Relaxed structures: Pb2ErNbO6

In Pb2ErNbO6, every Nb atom was replaced by V, Sb or Ta. Each began in the structure of Pb2ErNbO6, and the atoms and the lattice relaxed within its symmetry.

Pb2ErSbO6 (Fm-3m), spin-polarized, unstable to distortion according to a learned potential, relaxed in mBEEF (VASP):
{"group": "Fm-3m", "cell": {"a": 8.328}, "sites": [["Er", "4a", 0, 0, 0], ["O", "24e", 0, 0, 0.2632], ["Pb", "8c", 0.25, 0.25, 0.25], ["Sb", "4b", 0, 0, 0.5]]}
